Crystal record: La2LuScGa4 (P4/mmm)

This crystal was modelled from LaScGa2 (P4/mmm) by replacing 50% of the Sc by Lu in an ordered pattern.

How was it computed?
The geometry is from r2SCAN (VASP, 500 eV cutoff) under symmetry constraints. Single-point runs followed with mTASK (VASP). Values from PBEsol (VASP) and the machine-learned potential PET-OMAD-S follow a separate relaxation.

Computing times, on virtual CPUs of a shared Intel Xeon server
Method | k-points | One run
r2SCAN (VASP) | 7×7×5 | 2.7 min on 4 CPUs
PBEsol (VASP) | 7×7×5 | 4.8 min on 1 CPU
revTPSS (VASP) | 7×7×5 | 12 min on 2 CPUs
mTASK (VASP) | 7×7×5 | 26 min on 2 CPUs
PET-OMAD-S | n/a | under 1 s on 1 CPU
One run is the wall time to compute the 8-atom cell from scratch, at fixed geometry with those k-points, plus any analysis of its bands, orbitals and charges, which differs between methods.

mTASK is a more strongly nonlocal form of the meta-GGA TASK, made for the gaps of low-dimensional materials. The density of states is a broadened average over interpolated bands, and can be 20% or more from the value at the Fermi level itself.

What does the calculation predict?
Method | Formation energy (eV/atom) | Volume per atom (Å³) | Bulk modulus (GPa) | Density of states at E_F (states/eV per atom)
r2SCAN | −0.639 | 23.09 | n/a | 0.53
PBEsol | −0.595 | 22.24 | n/a | 0.58
PET-OMAD-S | −0.605 | 22.22 | 66 | n/a
mTASK | n/a | n/a | n/a | 0.47

It has no band gap in r2SCAN. r2SCAN in the program GPAW has no result, as it didn't converge within the allowed steps.

What is known of its stability?
At 0 K, PET-OMAD-S finds a vibration that is very soft or unstable.

Where are the atoms?
The crystal is tetragonal (P4/mmm). Its primitive cell in extended XYZ format, in Å:
8
Lattice="3.5891 -3.5891 0 3.5891 3.5891 0 0 0 7.1706" pbc="T T T"
Lu 0 0 3.585
Sc 3.589 0 3.585
Ga 1.795 1.795 2.074
Ga 1.795 -1.795 2.074
Ga 1.795 1.795 5.097
Ga 1.795 -1.795 5.097
La 0 0 0
La 3.589 0 0